Relaxed structures: YPt2Cu2

Films of YPt2Cu2 with (100) faces were cut to different thicknesses. Each has the bulk's composition, and bare surfaces. Indices refer to the conventional cell of the ordered crystal (I4/mmm). The in-plane lattice was held at the bulk's, and all atoms relaxed.

The (100) surface of YPt2Cu2 (I4/mmm), 3.7 Å film, relaxed in r2SCAN:
10
Lattice="12.1106 0 0 0 3.7693 0 0 0 14.8685" pbc="T T F"
Pt 1.329 1.885 6.309
Pt 10.782 1.885 6.309
Cu 2.964 0 6.72
Cu 9.147 0 6.72
Y 6.055 1.885 7.096
Y 0 0 7.773
Cu 3.091 1.885 8.149
Cu 9.019 1.885 8.149
Pt 4.726 0 8.56
Pt 7.384 0 8.56

The (100) surface of YPt2Cu2 (I4/mmm), 3.7 Å film, relaxed in PBEsol:
10
Lattice="12.0668 0 0 0 3.737 0 0 0 14.8685" pbc="T T F"
Pt 1.316 1.869 6.327
Pt 10.751 1.869 6.327
Cu 2.952 0 6.713
Cu 9.115 0 6.713
Y 6.033 1.869 7.067
Y 0 0 7.801
Cu 3.081 1.869 8.156
Cu 8.986 1.869 8.156
Pt 4.718 0 8.541
Pt 7.349 0 8.541

The (100) surface of YPt2Cu2 (I4/mmm), 5.6 Å film, relaxed in r2SCAN:
15
Lattice="12.1106 0 0 0 3.7693 0 0 0 16.737" pbc="T T F"
Pt 1.278 1.885 6.446
Pt 10.833 1.885 6.446
Cu 2.848 0 6.704
Cu 9.263 0 6.704
Y 6.055 1.885 6.721
Y 0 0 8.368
Pt 4.707 0 8.368
Pt 7.403 0 8.368
Cu 2.94 1.885 8.368
Cu 9.171 1.885 8.368
Cu 2.848 0 10.033
Cu 9.263 0 10.033
Y 6.055 1.885 10.016
Pt 1.278 1.885 10.291
Pt 10.833 1.885 10.291

The (100) surface of YPt2Cu2 (I4/mmm), 5.6 Å film, relaxed in PBEsol:
15
Lattice="12.0668 0 0 0 3.737 0 0 0 16.737" pbc="T T F"
Pt 1.27 1.869 6.458
Pt 10.797 1.869 6.458
Cu 2.841 0 6.712
Cu 9.226 0 6.712
Y 6.033 1.869 6.727
Y 0 0 8.368
Pt 4.697 0 8.368
Pt 7.37 0 8.368
Cu 2.931 1.869 8.368
Cu 9.136 1.869 8.368
Cu 2.841 0 10.024
Cu 9.226 0 10.024
Y 6.033 1.869 10.01
Pt 1.27 1.869 10.279
Pt 10.797 1.869 10.279

The (100) surface of YPt2Cu2 (I4/mmm), 7.5 Å film, relaxed in r2SCAN:
20
Lattice="12.1106 0 0 0 3.7693 0 0 0 18.6054" pbc="T T F"
Pt 1.292 1.885 6.38
Pt 10.819 1.885 6.38
Cu 2.867 0 6.7
Cu 9.244 0 6.7
Y 6.055 1.885 6.845
Y 0 0 8.138
Cu 2.981 1.885 8.319
Cu 9.13 1.885 8.319
Pt 4.723 0 8.37
Pt 7.387 0 8.37
Pt 1.332 1.885 10.236
Pt 10.779 1.885 10.236
Cu 3.075 0 10.286
Cu 9.036 0 10.286
Y 6.055 1.885 10.468
Y 0 0 11.76
Cu 3.188 1.885 11.906
Cu 8.922 1.885 11.906
Pt 4.764 0 12.226
Pt 7.347 0 12.226

The (100) surface of YPt2Cu2 (I4/mmm), 7.5 Å film, relaxed in PBEsol:
20
Lattice="12.0668 0 0 0 3.737 0 0 0 18.6054" pbc="T T F"
Pt 1.282 1.869 6.408
Pt 10.785 1.869 6.408
Cu 2.857 0 6.719
Cu 9.209 0 6.719
Y 6.033 1.869 6.848
Y 0 0 8.161
Cu 2.973 1.869 8.336
Cu 9.094 1.869 8.336
Pt 4.714 0 8.376
Pt 7.353 0 8.376
Pt 1.32 1.869 10.23
Pt 10.747 1.869 10.23
Cu 3.061 0 10.269
Cu 9.006 0 10.269
Y 6.033 1.869 10.444
Y 0 0 11.757
Cu 3.176 1.869 11.887
Cu 8.891 1.869 11.887
Pt 4.751 0 12.198
Pt 7.316 0 12.198
